Relaxed structures: ZrGe2SiO8

In ZrGe2SiO8, a fraction x of the Ge atoms was replaced by Hf. Every composition used one cell of 12 atoms with 2 of these sites, and the atoms and the lattice relaxed.

ZrHf2SiO8 (Pmmm), unstable to distortion according to a learned potential, relaxed in PBE:
{"group": "Pmmm", "cell": {"a": 3.132, "b": 6.667, "c": 6.788}, "sites": [["Hf", "1d", 0.5, 0, 0.5], ["Hf", "1f", 0.5, 0.5, 0], ["O", "2m", 0, 0.2816, 0], ["O", "2n", 0, 0.1946, 0.5], ["O", "2s", 0.5, 0, 0.1767], ["O", "2t", 0.5, 0.5, 0.3015], ["Si", "1a", 0, 0, 0], ["Zr", "1g", 0, 0.5, 0.5]]}
